Relaxed structures: Mg2SnZnO4

Films of Mg2SnZnO4 with (110) faces were cut to different thicknesses. Each has the bulk's composition, and bare surfaces. Indices refer to the conventional cell of the ordered crystal (I4mm). The in-plane lattice was held at the bulk's, and all atoms relaxed.

The (110) surface of Mg2SnZnO4 (I4mm), 4.3 Å film, relaxed in PBEsol (VASP):
16
Lattice="4.349 0 0 -2.1745 9.832 0 0 0 15.1745" pbc="T T F"
Sn 2.174 0.396 6.253
O 2.174 2.562 6.281
O 0 4.57 6.535
Mg 2.174 4.597 6.5
O 2.174 6.592 6.544
Zn 0 2.644 6.59
Mg 0 6.611 6.633
O 0 0.707 6.777
O 2.174 0.707 8.398
Mg 2.174 6.611 8.541
Zn 2.174 2.644 8.585
O 2.174 4.57 8.64
O 0 6.592 8.631
Mg 0 4.597 8.674
Sn 0 0.396 8.922
O 0 2.562 8.894

The (110) surface of Mg2SnZnO4 (I4mm), 6.5 Å film, relaxed in PBEsol (VASP):
24
Lattice="4.349 0 0 -2.1745 9.832 0 0 0 17.349" pbc="T T F"
Sn 2.174 0.455 6.143
O 2.174 2.553 6.363
O 0 4.631 6.546
O 0 0.731 6.618
Zn 0 2.685 6.626
Mg 2.174 4.634 6.586
O 2.174 6.625 6.625
Mg 0 6.646 6.685
O 2.174 0.55 8.675
Zn 2.174 2.537 8.675
O 0 2.572 8.675
O 2.174 4.547 8.675
Mg 0 4.612 8.675
O 0 6.662 8.675
Mg 2.174 6.737 8.675
Sn 2.174 9.732 8.675
O 0 0.731 10.731
Zn 0 2.685 10.723
Mg 0 6.646 10.664
O 2.174 6.625 10.724
O 0 4.631 10.803
Mg 2.174 4.634 10.763
O 2.174 2.553 10.986
Sn 2.174 0.455 11.206

The (110) surface of Mg2SnZnO4 (I4mm), 8.7 Å film, relaxed in PBEsol (VASP):
32
Lattice="4.349 0 0 -2.1745 9.832 0 0 0 19.5235" pbc="T T F"
Sn 2.174 0.72 5.555
O 2.174 2.813 5.855
O 0 0.909 6.179
Zn 0 2.819 6.219
Mg 2.174 4.662 6.614
O 0 4.658 6.661
O 2.174 6.658 6.744
Mg 0 6.652 6.816
O 2.174 0.618 7.739
Sn 0 0.144 8.173
Zn 2.174 2.365 8.67
O 2.174 4.394 8.696
Mg 0 4.453 8.736
O 0 2.262 8.755
O 0 6.556 8.784
Mg 2.174 6.676 8.757
O 2.174 6.556 10.74
O 2.174 2.262 10.769
O 0 4.394 10.828
Mg 2.174 4.453 10.787
Mg 0 6.676 10.766
Zn 0 2.365 10.853
Sn 2.174 0.144 11.35
O 0 0.618 11.784
Mg 2.174 6.652 12.708
O 0 6.658 12.779
Mg 0 4.662 12.91
O 2.174 4.658 12.863
O 2.174 0.909 13.345
Zn 2.174 2.819 13.305
O 0 2.813 13.668
Sn 0 0.72 13.969

The (110) surface of Mg2SnZnO4 (I4mm), 10.9 Å film, relaxed in PBEsol (VASP):
40
Lattice="4.349 0 0 -2.1745 9.832 0 0 0 21.698" pbc="T T F"
Sn 2.174 0.703 5.752
O 2.174 2.763 6.199
O 0 0.879 6.3
Zn 0 2.804 6.54
O 0 4.724 6.69
Mg 2.174 4.728 6.671
O 2.174 6.713 6.802
Mg 0 6.713 6.878
O 2.174 0.589 8.094
Sn 0 0.056 8.294
Zn 2.174 2.491 8.641
O 0 2.399 8.657
Mg 0 4.55 8.782
O 2.174 4.493 8.77
Mg 2.174 6.748 8.837
O 0 6.633 8.853
Sn 2.174 0.022 10.849
O 0 0.499 10.849
O 2.174 2.242 10.849
Zn 0 2.443 10.849
O 0 4.476 10.849
Mg 2.174 4.511 10.849
O 2.174 6.577 10.849
Mg 0 6.652 10.849
O 0 6.633 12.845
Mg 0 4.55 12.916
O 2.174 4.493 12.929
Mg 2.174 6.748 12.861
O 0 2.399 13.041
Zn 2.174 2.491 13.057
Sn 0 0.056 13.404
O 2.174 0.589 13.604
Mg 0 6.713 14.82
O 2.174 6.713 14.896
O 0 4.724 15.008
Mg 2.174 4.728 15.027
Zn 0 2.804 15.158
O 0 0.879 15.398
O 2.174 2.763 15.499
Sn 2.174 0.703 15.946
